PdPtSe2O6 (P-1)

PdPtSe2O6 was modelled from PdSeO3 (P21/m) by replacing 50% of the Pd by Pt in an ordered pattern.

r2SCAN+rVV10: meta-GGA DFT (VASP), gave the structure
HSE06: hybrid DFT (VASP), at the r2SCAN+rVV10 geometry
rev-vdW-DF2: plane-wave DFT (VASP), relaxed for itself

Computing times, on virtual CPUs of a shared Intel Xeon server
Method | k-points | One run
r2SCAN+rVV10 (VASP) | 6×4×4 | not given
rev-vdW-DF2 (VASP) | 6×4×4 | not given
mBEEF (VASP) | 6×4×4 | not given
mBJ (VASP) | 6×4×4 | not given
HSE06 (VASP) | 4×2×2 | not given
M06-SX (VASP) | 4×2×2 | not given
HSE06+BSE (VASP) | 7×4×4 | not given
PBEsol+DMFT (w2dynamics) | 10×6×6 | 16 min on 8 CPUs
One run is the wall time to compute the 10-atom cell from scratch, at fixed geometry with those k-points, plus any analysis of its bands, orbitals and charges, which differs between methods. The time of a method with +BSE in its name includes its semilocal bands and screening, but not the run whose gap it borrows. DMFT's k-points and times are for primitive cells, which can have fewer atoms, and one run covers its bands and all the iterations of its loop.

Spin-orbit coupling is left out of the properties listed below, though the crystal holds Pt.

{"space_group": "P-1 (No. 2)", "abc_angstrom": [3.963, 5.661, 6.631], "angles": [89.9, 89.81, 88.23], "sites": [["O", "2i", 0.2783, 0.0548, 0.2505], ["O", "2i", 0.7213, 0.2986, 0.0462], ["O", "2i", 0.7265, 0.3003, 0.4532], ["Se", "2i", 0.4687, 0.3445, 0.25], ["Pt", "1b", 0, 0, 0.5], ["Pd", "1a", 0, 0, 0]]}

Property | Method and value
Band gap (eV) | r2SCAN+rVV10 gives 1.28, HSE06 gives 2.61, rev-vdW-DF2 gives 0.89
Formation energy (eV/atom) | r2SCAN+rVV10 gives −0.696, rev-vdW-DF2 gives −0.675
Volume per atom (Å³) | r2SCAN+rVV10 gives 14.87, rev-vdW-DF2 gives 15.17
Bulk modulus (GPa) | r2SCAN+rVV10 gives 29, rev-vdW-DF2 gives 30

In r2SCAN+rVV10 the gap is indirect; the valence edge is mainly Pt d and Pd d; the conduction edge is mainly Pd d and O p. The hybrid M06-SX in the program VASP disagrees on the band gap, giving 3.34 eV. Local-orbital LDA in the program SIESTA has no result, as it relaxes the crystal to another structure. Dynamical mean-field theory (PBEsol+DMFT in w2dynamics; U = 5.2 eV and J = 0.7 eV on Pd d; a static U of 8 eV on O p and 3 eV on Se p) describes the paramagnet at 600 K. Such results depend on U and J, and a gap is typically 0.6 eV off. The paramagnet is an insulator, whose states are 6% Pd d just below the gap and 57% just above. It has a gap of about 0.8 eV and no large unscreened d moment. Excitons were added by the Bethe-Salpeter equation (HSE06+BSE, in VASP), on r2SCAN bands moved rigidly to the gap of HSE06. In tests, such excitons' binding energies lay 10 to 90% above those of published calculations. The ions are held still. In a polar crystal their screening weakens the real binding, at times severalfold if it is well under 1 eV. HSE06's gap is often 1 to 3 eV too narrow in a wide-gap crystal, and about 1 eV in a thin film, which puts the excitons too low by as much, and an index up to 15% too high. In HSE06+BSE, the lowest direct exciton's binding energy is 1.38 eV and the lowest bright exciton's energy is 2.34 eV. The binding energy counts from the smallest direct gap, and that exciton is dark or weak.

At 0 K, rev-vdW-DF2 finds no imaginary vibration at the zone centre.